Relaxed structures: In2Ga2PAs3

One point defect at a time was put into In2Ga2PAs3: Ga-on-P antisite; In vacancy (next to 4 As). The perfect cell has 32 atoms. Its lattice was held, and the atoms relaxed.

A neutral Ga-on-P antisite in In2Ga2PAs3 (P3m1), 32-atom cell, relaxed in r2SCAN (VASP):
{"group": "P3m1", "cell": {"a": 8.222, "c": 13.625}, "sites": [["As", "1b", "1/3", "2/3", 0.4424], ["As", "1c", "2/3", "1/3", 0.1739], ["As", "1c", "2/3", "1/3", 0.6852], ["As", "3d", 0.1637, 0.3273, 0.1772], ["As", "3d", 0.1676, 0.3352, 0.6783], ["As", "3d", 0.3361, 0.168, 0.4448], ["Ga", "1b", "1/3", "2/3", 0.9457], ["Ga", "1c", "2/3", "1/3", 0.5057], ["Ga", "1c", "2/3", "1/3", 0.9933], ["Ga", "3d", 0.1631, 0.3262, 0.9981], ["Ga", "3d", 0.166, 0.3319, 0.4999], ["In", "1b", "1/3", "2/3", 0.2484], ["In", "1b", "1/3", "2/3", 0.7586], ["In", "3d", 0.329, 0.1645, 0.7555], ["In", "3d", 0.3375, 0.1687, 0.2527], ["P", "3d", 0.3316, 0.1658, 0.9437]]}

A neutral Ga-on-P antisite in In2Ga2PAs3 (P3m1), 32-atom cell, relaxed in PBEsol (VASP):
{"group": "P3m1", "cell": {"a": 8.2, "c": 13.591}, "sites": [["As", "1b", "1/3", "2/3", 0.4416], ["As", "1c", "2/3", "1/3", 0.1727], ["As", "1c", "2/3", "1/3", 0.6859], ["As", "3d", 0.1628, 0.3257, 0.1767], ["As", "3d", 0.1683, 0.3367, 0.6781], ["As", "3d", 0.3366, 0.1683, 0.4452], ["Ga", "1b", "1/3", "2/3", 0.9487], ["Ga", "1c", "2/3", "1/3", 0.5061], ["Ga", "1c", "2/3", "1/3", 0.9916], ["Ga", "3d", 0.1628, 0.3256, 0.9974], ["Ga", "3d", 0.1662, 0.3323, 0.4993], ["In", "1b", "1/3", "2/3", 0.2473], ["In", "1b", "1/3", "2/3", 0.7615], ["In", "3d", 0.328, 0.164, 0.7559], ["In", "3d", 0.3386, 0.1693, 0.2533], ["P", "3d", 0.3311, 0.1656, 0.9437]]}

A neutral In vacancy (next to 4 As) in In2Ga2PAs3 (P3m1), 32-atom cell, relaxed in r2SCAN (VASP):
{"group": "P3m1", "cell": {"a": 8.222, "c": 13.625}, "sites": [["As", "1a", 0, 0, 0.4297], ["As", "1b", "1/3", "2/3", 0.1783], ["As", "1b", "1/3", "2/3", 0.6803], ["As", "3d", 0.2859, 0.143, 0.1835], ["As", "3d", 0.3326, 0.1663, 0.6803], ["As", "3d", 0.5009, 0.0019, 0.4419], ["Ga", "1b", "1/3", "2/3", 0.4971], ["Ga", "1b", "1/3", "2/3", 0.9976], ["Ga", "3d", 0.324, 0.162, 0.497], ["Ga", "3d", 0.3306, 0.1653, 0.003], ["In", "1a", 0, 0, 0.7573], ["In", "3d", 0.5002, 0.0004, 0.7582], ["In", "3d", 0.5057, 0.0113, 0.245], ["P", "1a", 0, 0, 0.9445], ["P", "3d", 0.5007, 0.0014, 0.9474]]}

A neutral In vacancy (next to 4 As) in In2Ga2PAs3 (P3m1), 32-atom cell, relaxed in PBEsol (VASP):
{"group": "P3m1", "cell": {"a": 8.2, "c": 13.591}, "sites": [["As", "1a", 0, 0, 0.4242], ["As", "1b", "1/3", "2/3", 0.1788], ["As", "1b", "1/3", "2/3", 0.6802], ["As", "3d", 0.2754, 0.1377, 0.1854], ["As", "3d", 0.3325, 0.1662, 0.6799], ["As", "3d", 0.5012, 0.0024, 0.4414], ["Ga", "1b", "1/3", "2/3", 0.496], ["Ga", "1b", "1/3", "2/3", 0.9975], ["Ga", "3d", 0.3223, 0.1611, 0.496], ["Ga", "3d", 0.3298, 0.1649, 0.0041], ["In", "1a", 0, 0, 0.7576], ["In", "3d", 0.5003, 0.0006, 0.7589], ["In", "3d", 0.5073, 0.0147, 0.2441], ["P", "1a", 0, 0, 0.9449], ["P", "3d", 0.501, 0.002, 0.9484]]}
